Relaxed structures: GaAlSb2

A uniaxial stress strained GaAlSb2 along [010]. Positive strain is tensile. Indices refer to the conventional cell of the ordered crystal (Cm). On the cubic axes of the simpler crystal in which Al and Ga aren't told apart, [010] is of the type <110>. The atoms and the rest of the lattice relaxed, so that the only stress is the imposed one.

GaAlSb2 (Cm), relaxed in r2SCAN (VASP):
{"group": "Cm", "cell": {"a": 14.443, "b": 4.36, "c": 12.306, "beta": 115.21}, "sites": [["Al", "2a", 0.1663, 0.5, 0.333], ["Al", "2a", 0.1668, 0.5, 0.834], ["Al", "2a", 0.3337, 0, 0.6669], ["Ga", "2a", 0.3335, 0, 0.1667], ["Ga", "2a", 0.4997, 0.5, 0.4992], ["Ga", "2a", 0.4999, 0.5, 0.0006], ["Sb", "2a", 0.0002, 0.5, 0.6239], ["Sb", "2a", 0.1662, 0, 0.4583], ["Sb", "2a", 0.1664, 0, 0.9594], ["Sb", "2a", 0.3338, 0.5, 0.2912], ["Sb", "2a", 0.3342, 0.5, 0.7925], ["Sb", "2a", 0.4992, 0, 0.1242]]}

GaAlSb2 (Cm), relaxed in PBE (GPAW):
{"group": "Cm", "cell": {"a": 14.57, "b": 4.4, "c": 12.41, "beta": 115.21}, "sites": [["Al", "2a", 0.1665, 0.5, 0.3334], ["Al", "2a", 0.1668, 0.5, 0.8336], ["Al", "2a", 0.3335, 0, 0.6669], ["Ga", "2a", 0.3334, 0, 0.1667], ["Ga", "2a", 0.4998, 0.5, 0.4996], ["Ga", "2a", 0.5, 0.5, 0.0003], ["Sb", "2a", 0, 0.5, 0.6247], ["Sb", "2a", 0.1665, 0, 0.9584], ["Sb", "2a", 0.1666, 0, 0.4583], ["Sb", "2a", 0.3333, 0.5, 0.2915], ["Sb", "2a", 0.3336, 0.5, 0.7918], ["Sb", "2a", 0.4999, 0, 0.1248]]}

GaAlSb2 (Cm), -1.5% uniaxial strain along [010], relaxed in r2SCAN (VASP):
{"group": "Cm", "cell": {"a": 14.467, "b": 4.295, "c": 12.385, "beta": 115.35}, "sites": [["Al", "2a", 0.1663, 0.5, 0.3324], ["Al", "2a", 0.1668, 0.5, 0.8334], ["Al", "2a", 0.3338, 0, 0.6664], ["Ga", "2a", 0.3335, 0, 0.1661], ["Ga", "2a", 0.4997, 0.5, 0.4985], ["Ga", "2a", 0.4999, 0.5, 0.0002], ["Sb", "2a", 0.0002, 0.5, 0.6243], ["Sb", "2a", 0.1663, 0, 0.459], ["Sb", "2a", 0.1663, 0, 0.96], ["Sb", "2a", 0.3338, 0.5, 0.2916], ["Sb", "2a", 0.3343, 0.5, 0.7932], ["Sb", "2a", 0.4992, 0, 0.1247]]}

GaAlSb2 (Cm), -1.5% uniaxial strain along [010], relaxed in PBE (GPAW):
{"group": "Cm", "cell": {"a": 14.594, "b": 4.334, "c": 12.49, "beta": 115.34}, "sites": [["Al", "2a", 0.1665, 0.5, 0.3328], ["Al", "2a", 0.1668, 0.5, 0.8331], ["Al", "2a", 0.3335, 0, 0.6663], ["Ga", "2a", 0.3335, 0, 0.1661], ["Ga", "2a", 0.4998, 0.5, 0.4991], ["Ga", "2a", 0.5, 0.5, 0.9997], ["Sb", "2a", 0, 0.5, 0.6252], ["Sb", "2a", 0.1665, 0, 0.959], ["Sb", "2a", 0.1666, 0, 0.4589], ["Sb", "2a", 0.3333, 0.5, 0.292], ["Sb", "2a", 0.3336, 0.5, 0.7924], ["Sb", "2a", 0.4998, 0, 0.1253]]}

GaAlSb2 (Cm), +1.5% uniaxial strain along [010], relaxed in r2SCAN (VASP):
{"group": "Cm", "cell": {"a": 14.421, "b": 4.426, "c": 12.224, "beta": 115.07}, "sites": [["Al", "2a", 0.1663, 0.5, 0.3325], ["Al", "2a", 0.3332, 0, 0.1654], ["Al", "2a", 0.3337, 0, 0.6664], ["Ga", "2a", 0.0001, 0, 0.999], ["Ga", "2a", 0.0003, 0, 0.5002], ["Ga", "2a", 0.1665, 0.5, 0.8328], ["Sb", "2a", 0.0007, 0.5, 0.8763], ["Sb", "2a", 0.1658, 0, 0.2081], ["Sb", "2a", 0.1663, 0, 0.7093], ["Sb", "2a", 0.3336, 0.5, 0.0412], ["Sb", "2a", 0.3338, 0.5, 0.5422], ["Sb", "2a", 0.4999, 0, 0.3765]]}

GaAlSb2 (Cm), +1.5% uniaxial strain along [010], relaxed in PBE (GPAW):
{"group": "Cm", "cell": {"a": 14.548, "b": 4.466, "c": 12.328, "beta": 115.07}, "sites": [["Al", "2a", 0.1665, 0.5, 0.3326], ["Al", "2a", 0.3332, 0, 0.1658], ["Al", "2a", 0.3335, 0, 0.666], ["Ga", "2a", 0, 0, 0.9992], ["Ga", "2a", 0.0002, 0, 0.4998], ["Ga", "2a", 0.1665, 0.5, 0.8328], ["Sb", "2a", 0, 0.5, 0.3757], ["Sb", "2a", 0.0001, 0.5, 0.8757], ["Sb", "2a", 0.1665, 0, 0.2089], ["Sb", "2a", 0.1667, 0, 0.709], ["Sb", "2a", 0.3334, 0.5, 0.5423], ["Sb", "2a", 0.3334, 0.5, 0.0422]]}

GaAlSb2 (Cm), +3% uniaxial strain along [010], relaxed in r2SCAN (VASP):
{"group": "Cm", "cell": {"a": 14.4, "b": 4.491, "c": 12.141, "beta": 114.93}, "sites": [["Al", "2a", 0.1663, 0.5, 0.3319], ["Al", "2a", 0.3332, 0, 0.165], ["Al", "2a", 0.3336, 0, 0.6657], ["Ga", "2a", 0, 0, 0.9984], ["Ga", "2a", 0.0003, 0, 0.4999], ["Ga", "2a", 0.1666, 0.5, 0.8324], ["Sb", "2a", 0.0006, 0.5, 0.8767], ["Sb", "2a", 0.1658, 0, 0.2086], ["Sb", "2a", 0.1663, 0, 0.7098], ["Sb", "2a", 0.3336, 0.5, 0.0419], ["Sb", "2a", 0.3337, 0.5, 0.5427], ["Sb", "2a", 0.4999, 0, 0.377]]}

GaAlSb2 (Cm), +3% uniaxial strain along [010], relaxed in PBE (GPAW):
{"group": "Cm", "cell": {"a": 14.526, "b": 4.532, "c": 12.244, "beta": 114.93}, "sites": [["Al", "2a", 0.1665, 0.5, 0.3346], ["Al", "2a", 0.1668, 0.5, 0.8347], ["Al", "2a", 0.3334, 0, 0.668], ["Ga", "2a", 0.3335, 0, 0.1677], ["Ga", "2a", 0.4998, 0.5, 0.5007], ["Ga", "2a", 0.5, 0.5, 0.0012], ["Sb", "2a", 0.1666, 0, 0.9571], ["Sb", "2a", 0.1667, 0, 0.4572], ["Sb", "2a", 0.3333, 0.5, 0.2905], ["Sb", "2a", 0.3335, 0.5, 0.7905], ["Sb", "2a", 0.5, 0, 0.6238], ["Sb", "2a", 0.5, 0, 0.1239]]}

GaAlSb2 (Cm), +3% uniaxial strain along [010], other dimensions held, relaxed in r2SCAN (VASP):
{"group": "Cm", "cell": {"a": 14.444, "b": 4.491, "c": 12.307, "beta": 115.21}, "sites": [["Al", "2a", 0.1663, 0.5, 0.332], ["Al", "2a", 0.3332, 0, 0.165], ["Al", "2a", 0.3337, 0, 0.6658], ["Ga", "2a", 0.0001, 0, 0.9987], ["Ga", "2a", 0.0003, 0, 0.4998], ["Ga", "2a", 0.1665, 0.5, 0.8324], ["Sb", "2a", 0.0006, 0.5, 0.8767], ["Sb", "2a", 0.1659, 0, 0.2086], ["Sb", "2a", 0.1664, 0, 0.7097], ["Sb", "2a", 0.3335, 0.5, 0.0417], ["Sb", "2a", 0.3337, 0.5, 0.5427], ["Sb", "2a", 0.4999, 0, 0.3769]]}

GaAlSb2 (Cm), +3% uniaxial strain along [010], other dimensions held, relaxed in PBE (GPAW):
{"group": "Cm", "cell": {"a": 14.57, "b": 4.532, "c": 12.41, "beta": 115.21}, "sites": [["Al", "2a", 0.1665, 0.5, 0.3345], ["Al", "2a", 0.1667, 0.5, 0.8346], ["Al", "2a", 0.3335, 0, 0.6679], ["Ga", "2a", 0.3335, 0, 0.1676], ["Ga", "2a", 0.4998, 0.5, 0.5006], ["Ga", "2a", 0.5, 0.5, 0.0011], ["Sb", "2a", 0, 0.5, 0.124], ["Sb", "2a", 0.1666, 0, 0.9573], ["Sb", "2a", 0.1667, 0, 0.4573], ["Sb", "2a", 0.3332, 0.5, 0.2905], ["Sb", "2a", 0.3334, 0.5, 0.7906], ["Sb", "2a", 0.5, 0, 0.6239]]}
